Relaxed structures: ZnV2O6

One point defect at a time was put into ZnV2O6: O vacancy (site 2 of 3); Zn-on-V antisite; H interstitial. The perfect cell has 36 atoms. Its lattice was held, and the atoms relaxed.

ZnV2O6 (C2), relaxed in PBE:
{"group": "C2", "cell": {"a": 10.233, "b": 3.656, "c": 6.885, "beta": 92.34}, "sites": [["O", "4c", 0.0994, 0.9967, 0.7958], ["O", "4c", 0.1356, 0.5069, 0.1521], ["O", "4c", 0.247, 0.5023, 0.6043], ["V", "4c", 0.2406, 0.003, 0.6842], ["Zn", "2a", 0, 0.7742, 0]]}

A neutral O vacancy (site 2 of 3) in ZnV2O6 (C2), 36-atom cell, spin-polarized, relaxed in PBE:
35
Lattice="0 7.3125 0 1.4414 -3.6562 -6.7325 -10.0851 0 -1.7321" pbc="T T T"
Zn -3.421 -2.475 -7.446
O -7.376 -1.594 -7.311
O -7.7 1.65 -7.215
Zn -3.221 1.764 -7.106
O -5.091 1.862 -6.523
O -2.527 3.455 -6.371
O -4.904 -1.917 -6.326
O -2.663 0.06 -6.305
V -6.504 -1.823 -5.917
V -6.634 1.759 -5.933
O -0.003 -0.161 -5.635
O -7.076 3.678 -5.579
O 0.201 3.689 -5.496
O -6.706 -0.024 -5.295
V -1.564 -0.07 -5.048
V -1.381 3.606 -4.992
O -1.815 -1.883 -4.562
O -1.574 1.755 -4.489
O -6.893 1.907 -3.916
O -6.716 5.425 -3.795
V -7.429 3.761 -3.742
V -7.02 0.08 -3.353
O -2.107 -0.059 -3.127
O -1.765 3.606 -3.063
O -8.959 3.687 -3.125
O -8.579 -0.072 -2.792
V -2.077 1.76 -2.578
V -2.19 5.41 -2.602
O -5.949 0.128 -2.09
O -3.775 5.27 -2.111
O -3.635 1.924 -1.997
O -1 1.649 -1.31
O -1.202 5.582 -1.269
Zn -0.057 2.849 -0.059
Zn 0.002 6.506 -0.028

A neutral H interstitial in ZnV2O6 (C2), 36-atom cell, spin-polarized, relaxed in PBE:
37
Lattice="0 7.3125 0 1.4414 -3.6562 -6.7325 -10.0851 0 -1.7321" pbc="T T T"
Zn -8.304 3.628 -7.937
O -7.654 2.033 -7.005
O -7.732 -2.077 -6.925
H -8.397 -1.349 -6.935
O -2.274 0.092 -6.558
O -2.771 3.511 -6.494
O -5.011 1.614 -6.393
O -4.808 -1.691 -6.225
O -0.128 3.677 -6.006
V -6.555 1.775 -5.779
V -6.347 -1.851 -5.634
O 0.277 -0.178 -5.642
O -6.916 -0.026 -5.301
V -1.628 3.588 -5.295
V -1.349 -0.062 -5.195
O -6.447 3.586 -5.159
O -1.736 -1.868 -4.759
O -1.515 1.785 -4.687
O -7.058 1.784 -3.842
O -6.717 5.461 -3.74
O -2.306 3.604 -3.435
V -7.243 -0.054 -3.339
O -1.879 -0.049 -3.28
V -6.993 3.577 -3.283
O -8.849 -0.161 -2.922
V -2.137 1.811 -2.799
V -2.27 5.45 -2.841
O -8.538 3.734 -2.676
O -3.823 5.562 -2.257
O -3.636 1.646 -2.104
O -5.899 3.459 -2.02
O -6.351 0.128 -1.943
O -0.993 2.089 -1.631
O -1.214 5.175 -1.588
Zn -5.121 1.28 -0.925
Zn -5.011 4.874 -0.868
Zn -0.341 3.7 -0.674
